Relaxed structures: ScGaSb2

The amount of Zn in ScGaSb2 was varied, by putting it in place of one Ga atom in cells of 28 and 16 atoms. In each cell the atoms and the lattice relaxed.

Zn substituting for Ga in ScGaSb2 (R-3m), 14.3% Zn, relaxed in PBEsol (VASP):
{"group": "R-3", "cell": {"a": 10.23, "c": 22.09}, "sites": [["Ga", "18f", 0.0497, 0.811, 0.6679], ["Sb", "6c", 0, 0, 0.2519], ["Sb", "18f", 0.0432, 0.8119, 0.9202], ["Sb", "18f", 0.048, 0.8104, 0.4132], ["Sc", "3b", 0, 0, 0.5], ["Sc", "18f", 0.0451, 0.8052, 0.1674], ["Zn", "3a", 0, 0, 0]]}

Zn substituting for Ga in ScGaSb2 (R-3m), 25% Zn, relaxed in PBEsol (VASP) (doubtful):
{"group": "R-3m", "cell": {"a": 7.68, "c": 22.275}, "sites": [["Ga", "9e", 0, 0.5, 0], ["Sb", "6c", 0, 0, 0.254], ["Sb", "18h", 0.0031, 0.5016, 0.7463], ["Sc", "3b", 0, 0, 0.5], ["Sc", "9d", 0, 0.5, 0.5], ["Zn", "3a", 0, 0, 0]]}
